Relaxed structures: SiGe

Films of SiGe with (100) faces were cut to different thicknesses. Hydrogen caps every broken bond. Indices refer to the conventional cell of the ordered crystal (C2). On the cubic axes of the simpler crystal in which Si and Ge aren't told apart, (100) is of the type {310}. The in-plane lattice was held at the bulk's, and all atoms relaxed.

SiGe (C2), relaxed in HSE06 (VASP):
{"group": "C2", "cell": {"a": 12.404, "b": 5.545, "c": 8.773, "beta": 134.99}, "sites": [["Ge", "2b", 0, 0.8903, 0.5], ["Ge", "4c", 0.0962, 0.1548, 0.3946], ["Ge", "4c", 0.1978, 0.8999, 0.2922], ["Si", "2a", 0, 0.641, 0], ["Si", "4c", 0.1038, 0.4046, 0.9055], ["Si", "4c", 0.2021, 0.6501, 0.8075]]}

The (100) surface of SiGe (C2), 3.5 Å film, hydrogen-capped, relaxed in HSE06 (VASP):
20
Lattice="8.7671 0 0 0 5.5464 0 0 0 17.9804" pbc="T T F"
H 5.317 0.445 6.702
H 7.117 2.131 6.706
H 2.767 0.981 6.803
H 0.931 2.517 6.777
H 8.335 4.103 7.536
H 3.874 4.46 7.544
Ge 6.349 1.144 7.586
Si 1.975 1.915 7.645
Si 3.39 3.508 8.579
Ge 7.873 5.113 8.589
Si 0.99 0.735 9.401
Ge 5.274 2.339 9.391
Si 2.405 4.688 10.336
H 4.813 1.329 10.445
H 0.507 1.687 10.436
Ge 6.798 3.917 10.395
H 1.613 3.754 11.178
H 3.449 5.29 11.203
H 7.83 3.219 11.278
H 6.03 4.904 11.275

The (100) surface of SiGe (C2), 3.5 Å film, hydrogen-capped, relaxed in PBEsol (GPAW):
20
Lattice="8.7833 0 0 0 5.5572 0 0 0 17.9804" pbc="T T F"
H 5.312 0.429 6.69
H 7.151 2.144 6.708
H 2.774 0.974 6.813
H 0.906 2.531 6.772
H 8.383 4.083 7.529
H 3.904 4.494 7.522
Ge 6.364 1.134 7.592
Si 1.971 1.933 7.651
Si 3.399 3.532 8.567
Ge 7.896 5.114 8.594
Si 0.989 0.754 9.414
Ge 5.276 2.335 9.387
Si 2.417 4.711 10.329
Ge 6.808 3.913 10.388
H 4.789 1.304 10.451
H 0.484 1.716 10.458
H 1.614 3.753 11.167
H 3.482 5.309 11.208
H 7.86 3.208 11.291
H 6.02 4.922 11.272

The (100) surface of SiGe (C2), 3.5 Å film, hydrogen-capped, relaxed in r2SCAN (VASP):
20
Lattice="8.7705 0 0 0 5.5476 0 0 0 17.9804" pbc="T T F"
H 5.332 0.447 6.697
H 7.127 2.131 6.718
H 2.769 0.975 6.818
H 0.934 2.509 6.771
H 8.348 4.108 7.543
H 3.882 4.464 7.54
Ge 6.356 1.142 7.593
Si 1.975 1.917 7.647
Si 3.392 3.515 8.574
Ge 7.88 5.115 8.596
Si 0.99 0.741 9.407
Ge 5.273 2.341 9.384
Si 2.407 4.691 10.333
H 4.805 1.334 10.437
H 0.5 1.69 10.44
Ge 6.796 3.916 10.387
H 1.613 3.749 11.163
H 3.448 5.282 11.21
H 7.82 3.221 11.283
H 6.025 4.905 11.262

The (100) surface of SiGe (C2), 7.9 Å film, hydrogen-capped, relaxed in HSE06 (VASP):
30
Lattice="8.7671 0 0 0 5.5464 0 0 0 22.3729" pbc="T T F"
H 5.324 0.352 6.651
H 7.043 2.12 6.804
H 0.939 2.6 6.78
H 2.745 1.041 6.955
H 8.455 4.184 7.416
H 3.99 4.381 7.507
Ge 6.286 1.055 7.608
Si 1.922 2.016 7.726
Ge 7.903 5.058 8.548
Si 3.421 3.57 8.619
Ge 5.192 2.203 9.45
Si 0.916 0.815 9.462
Ge 6.984 3.626 10.297
Si 2.622 4.989 10.313
Si 4.38 0.754 11.186
Ge 8.764 2.205 11.186
Ge 1.777 3.626 12.076
Si 6.139 4.989 12.06
Si 7.845 0.815 12.911
Ge 3.568 2.203 12.923
Si 5.34 3.57 13.754
Ge 0.857 5.058 13.825
Si 6.838 2.016 14.647
Ge 2.475 1.055 14.765
H 4.771 4.381 14.866
H 0.305 4.184 14.957
H 6.016 1.041 15.418
H 1.718 2.12 15.569
H 7.822 2.6 15.593
H 3.437 0.352 15.722

The (100) surface of SiGe (C2), 7.9 Å film, hydrogen-capped, relaxed in PBEsol (GPAW):
30
Lattice="8.7833 0 0 0 5.5572 0 0 0 22.3729" pbc="T T F"
H 5.304 0.333 6.653
H 7.065 2.13 6.794
H 0.915 2.623 6.782
H 2.757 1.044 6.942
H 8.481 4.159 7.399
H 4.016 4.415 7.496
Ge 6.294 1.049 7.616
Si 1.924 2.028 7.727
Ge 7.919 5.059 8.547
Si 3.429 3.588 8.614
Si 0.918 0.816 9.46
Ge 5.2 2.209 9.45
Ge 6.997 3.629 10.298
Si 2.627 5.003 10.313
Si 4.388 0.756 11.186
Ge 8.78 2.208 11.186
Ge 1.78 3.629 12.075
Si 6.15 5.003 12.06
Si 7.859 0.816 12.913
Ge 3.577 2.209 12.923
Si 5.348 3.588 13.759
Ge 0.857 5.059 13.826
Si 6.853 2.028 14.646
Ge 2.482 1.049 14.757
H 4.76 4.415 14.877
H 0.295 4.159 14.974
H 6.019 1.044 15.431
H 1.711 2.13 15.579
H 7.862 2.623 15.591
H 3.473 0.333 15.72

The (100) surface of SiGe (C2), 7.9 Å film, hydrogen-capped, relaxed in r2SCAN (VASP):
30
Lattice="8.7705 0 0 0 5.5476 0 0 0 22.3729" pbc="T T F"
H 5.33 0.362 6.647
H 7.046 2.125 6.821
H 0.94 2.594 6.777
H 2.744 1.035 6.959
H 8.453 4.196 7.415
H 3.999 4.376 7.509
Ge 6.284 1.057 7.617
Si 1.921 2.013 7.726
Si 3.422 3.569 8.618
Ge 7.9 5.062 8.553
Si 0.912 0.815 9.463
Ge 5.192 2.203 9.453
Ge 6.986 3.624 10.297
Si 2.621 4.989 10.312
Si 4.382 0.752 11.186
Ge 8.767 2.206 11.186
Ge 1.778 3.624 12.076
Si 6.143 4.989 12.061
Si 7.851 0.815 12.91
Ge 3.572 2.203 12.919
Si 5.342 3.569 13.755
Ge 0.864 5.062 13.82
Si 6.842 2.013 14.647
Ge 2.48 1.057 14.756
H 4.765 4.376 14.864
H 0.311 4.196 14.958
H 6.02 1.035 15.414
H 1.718 2.125 15.552
H 7.824 2.594 15.595
H 3.434 0.362 15.726

The (100) surface of SiGe (C2), 12.3 Å film, hydrogen-capped, relaxed in HSE06 (VASP):
40
Lattice="8.7671 0 0 0 5.5464 0 0 0 26.7653" pbc="T T F"
H 5.319 0.37 6.663
H 7.067 2.108 6.802
H 0.943 2.609 6.775
H 2.748 1.049 6.946
H 8.419 4.15 7.433
H 3.983 4.388 7.499
Ge 6.294 1.061 7.614
Si 1.924 2.02 7.72
Si 3.422 3.576 8.614
Ge 7.893 5.047 8.56
Si 0.912 0.806 9.445
Ge 5.203 2.223 9.449
Ge 6.983 3.639 10.34
Si 2.622 4.994 10.309
Si 4.381 0.772 11.173
Ge 8.761 2.177 11.181
Ge 1.76 3.614 12.058
Si 6.115 5.016 12.101
Ge 3.562 2.208 12.919
Si 7.837 0.836 12.954
Si 5.304 3.609 13.811
Ge 0.812 4.981 13.847
Ge 2.613 0.841 14.707
Si 7.026 2.242 14.665
Si 8.76 3.545 15.592
Ge 4.38 4.95 15.584
Ge 6.158 0.866 16.425
Si 1.752 2.221 16.456
Si 3.461 3.579 17.32
Ge 7.938 4.996 17.316
Si 0.951 0.803 18.151
Ge 5.248 2.273 18.206
Si 2.45 4.793 19.045
Ge 6.847 3.835 19.151
H 4.722 1.377 19.333
H 0.391 1.614 19.267
H 1.626 3.822 19.819
H 6.073 4.881 19.963
H 3.43 5.383 19.991
H 7.822 3.143 20.102

The (100) surface of SiGe (C2), 12.3 Å film, hydrogen-capped, relaxed in PBEsol (GPAW):
40
Lattice="8.7833 0 0 0 5.5572 0 0 0 26.7653" pbc="T T F"
H 5.295 0.353 6.666
H 7.09 2.118 6.791
H 0.918 2.631 6.774
H 2.759 1.051 6.931
H 8.442 4.122 7.416
H 4.008 4.421 7.485
Ge 6.302 1.057 7.622
Si 1.924 2.032 7.719
Si 3.429 3.593 8.607
Ge 7.906 5.046 8.557
Si 0.913 0.807 9.441
Ge 5.21 2.231 9.45
Ge 6.995 3.644 10.342
Si 2.625 5.007 10.307
Si 4.386 0.772 11.172
Ge 8.776 2.181 11.18
Ge 1.763 3.619 12.057
Si 6.125 5.029 12.102
Ge 3.568 2.212 12.919
Si 7.85 0.838 12.955
Si 5.315 3.617 13.811
Ge 0.814 4.991 13.846
Ge 2.619 0.841 14.708
Si 7.04 2.25 14.664
Si 8.779 3.551 15.594
Ge 4.389 4.96 15.585
Ge 6.17 0.866 16.423
Si 1.756 2.228 16.459
Si 3.469 3.586 17.324
Ge 7.955 5.009 17.315
Si 0.953 0.815 18.158
Ge 5.259 2.268 18.208
Si 2.458 4.811 19.047
Ge 6.863 3.835 19.143
H 4.723 1.343 19.349
H 0.374 1.643 19.281
H 1.623 3.829 19.834
H 6.075 4.896 19.974
H 3.464 5.41 19.991
H 7.87 3.132 20.099

The (100) surface of SiGe (C2), 12.3 Å film, hydrogen-capped, relaxed in r2SCAN (VASP):
40
Lattice="8.7705 0 0 0 5.5476 0 0 0 26.7653" pbc="T T F"
H 5.326 0.381 6.663
H 7.071 2.114 6.823
H 0.945 2.601 6.77
H 2.749 1.042 6.955
H 8.418 4.161 7.434
H 3.992 4.383 7.5
Ge 6.293 1.064 7.628
Si 1.923 2.017 7.722
Si 3.422 3.577 8.613
Ge 7.891 5.05 8.567
Si 0.908 0.807 9.448
Ge 5.199 2.224 9.455
Ge 6.982 3.638 10.34
Si 2.621 4.995 10.309
Si 4.38 0.772 11.176
Ge 8.762 2.179 11.182
Ge 1.76 3.612 12.057
Si 6.118 5.015 12.1
Ge 3.56 2.207 12.922
Si 7.842 0.835 12.954
Si 5.304 3.609 13.812
Ge 0.815 4.981 13.843
Ge 2.615 0.839 14.708
Si 7.028 2.242 14.665
Si 8.766 3.546 15.589
Ge 4.384 4.953 15.583
Ge 6.163 0.864 16.426
Si 1.755 2.221 16.456
Si 3.467 3.581 17.317
Ge 7.947 4.998 17.311
Si 0.953 0.803 18.152
Ge 5.255 2.276 18.199
Si 2.453 4.791 19.043
Ge 6.852 3.838 19.138
H 4.728 1.388 19.332
H 0.383 1.609 19.266
H 1.627 3.816 19.81
H 6.074 4.888 19.942
H 3.43 5.375 19.995
H 7.82 3.154 20.102
